Tetragonal NaCoNiF6 from first principles

The starting structure is that of LiCoNiF6 (P42nm), with Li replaced by Na.

VASP relaxed the atoms and the lattice in PBE+U, with PBE PAW potentials (F, Na_pv, Co, Ni_pv), a 520 eV cutoff, Gaussian smearing of 0.05 eV, U = 3.32 eV on Co d, U = 6.2 eV on Ni d and 5×5×3 k-points along the computed cell's own vectors. r2SCAN was run once at that geometry, with no U, from the same starting spins. The spins are collinear and spin–orbit coupling is left out, so no moment has an orbital part. An atom's moment is the part within a sphere round it, so the atoms' moments needn't add up to the cell's. In a test, such moments on V to Ni lay typically 0.2 to 0.4 μB from measured ordered moments. In a test, a search of spin orders like the one below ended with antiparallel spins for three in four known antiferromagnets, and with parallel ones for seven in eight ferromagnets.

Computing times, on virtual CPUs of a shared server
Method | k-points | Work | Runs | Total CPU time
PBE+U (VASP) | 5×5×3 | 1 cell of 18 atoms, relaxed | 13 | 5.6 h
r2SCAN (VASP) | 5×5×3 | 1 cell of 18 atoms, fixed geometry | 1 | 86 min
A total includes any relaxation, mostly from another method's geometry, and further runs for band edges, spin states, other properties or references, whose cells and meshes can differ.

The PBE+U formation energy is against the pure elements, each relaxed by the same method but with no U on Co or Ni. It includes the fitted corrections of Wang et al. (2021) that the Materials Project uses: −0.462 eV for each F, −1.638 eV for each Co and −2.541 eV for each Ni. In a test on known compounds, such values lay typically 0.05 eV per atom from measured enthalpies, and over 0.18 in one case of ten. It doesn't show whether the crystal is stable against other compounds.

The crystal is tetragonal (P42nm). Its 18-atom cell in JSON:
{"lattice_angstrom": [[4.8147, 0.0, 0.0], [0.0, 4.8147, 0.0], [0.0, 0.0, 9.4877]], "species": ["F", "F", "F", "F", "F", "F", "F", "F", "F", "F", "F", "F", "Na", "Na", "Co", "Co", "Ni", "Ni"], "fractional": [[0.1788, 0.8212, 0.161], [0.8212, 0.1788, 0.161], [0.3212, 0.3212, 0.661], [0.6788, 0.6788, 0.661], [0.7943, 0.2057, 0.8532], [0.2057, 0.7943, 0.8532], [0.7057, 0.7057, 0.3532], [0.2943, 0.2943, 0.3532], [0.222, 0.778, 0.4854], [0.778, 0.222, 0.4854], [0.278, 0.278, 0.9854], [0.722, 0.722, 0.9854], [0.5, 0.5, 0.1669], [0.0, 0.0, 0.6669], [0.5, 0.5, 0.4998], [0.0, 0.0, 0.9998], [0.5, 0.5, 0.834], [0.0, 0.0, 0.334]]}

Spin moments in μB, in the same order of atoms:
PBE+U: 0.08 0.08 0.08 0.08 0.07 0.07 0.07 0.07 0.11 0.11 0.11 0.11 0.00 0.00 3.25 3.25 −1.82 −1.82
r2SCAN: 0.06 0.06 0.06 0.06 0.06 0.06 0.06 0.06 0.11 0.11 0.11 0.11 0.00 0.00 3.20 3.20 −1.71 −1.71

Net spin moment of the 18-atom cell: PBE+U gives 4.00 μB, r2SCAN gives 4.00 μB
Formation energy: PBE+U gives −2.445 eV/atom
Volume: PBE+U gives 12.22 Å³ per atom

In PBE+U the state given has antiparallel spins that don't cancel, and a gap at the computed k-points. Its spins started with sizes of 4 μB on Co and 3 μB on Ni. The crystal was first relaxed from a start with parallel spins, and two other patterns of signs were then tried at that geometry. The lower lay 46 meV per atom of Co or Ni below the first state, so it was relaxed in its turn and is the one given. The first had parallel spins, with a net moment of 12.00 μB for this cell. An order that wasn't tried may lie lower. The same was done from low starting moments on Co and Ni, which ended 67 meV per atom higher, with up to 1.9 μB on Co or Ni. The relaxation kept the symmetry of the atoms and their starting spins. Any distortions of under 0.02 Å were then averaged out.